Relaxed structures: CrSe2

Biaxial strain was applied to CrSe2 in the (0001) plane. Positive strain is tensile. The atoms and the rest of the lattice relaxed, so that the only stress is the imposed one.

CrSe2 (P-3m1), -3% biaxial strain in the (0001) plane, spin-polarized, relaxed in rev-vdW-DF2 (VASP):
{"group": "P-3m1", "cell": {"a": 3.382, "c": 5.832}, "sites": [["Cr", "1a", 0, 0, 0], ["Se", "2d", "1/3", "2/3", 0.257]]}

CrSe2 (P-3m1), -1.5% biaxial strain in the (0001) plane, spin-polarized, relaxed in rev-vdW-DF2 (VASP):
{"group": "P-3m1", "cell": {"a": 3.434, "c": 5.729}, "sites": [["Cr", "1a", 0, 0, 0], ["Se", "2d", "1/3", "2/3", 0.2571]]}

CrSe2 (P-3m1), +1.5% biaxial strain in the (0001) plane, spin-polarized, relaxed in rev-vdW-DF2 (VASP):
{"group": "P-3m1", "cell": {"a": 3.539, "c": 5.569}, "sites": [["Cr", "1a", 0, 0, 0], ["Se", "2d", "1/3", "2/3", 0.2553]]}

CrSe2 (P-3m1), +3% biaxial strain in the (0001) plane, spin-polarized, relaxed in rev-vdW-DF2 (VASP):
{"group": "P-3m1", "cell": {"a": 3.591, "c": 5.503}, "sites": [["Cr", "1a", 0, 0, 0], ["Se", "2d", "1/3", "2/3", 0.2537]]}

CrSe2 (P-3m1), +3% biaxial strain in the (0001) plane, other dimensions held, spin-polarized, relaxed in rev-vdW-DF2 (VASP):
{"group": "P-3m1", "cell": {"a": 3.591, "c": 5.639}, "sites": [["Cr", "1a", 0, 0, 0], ["Se", "2d", "1/3", "2/3", 0.2494]]}
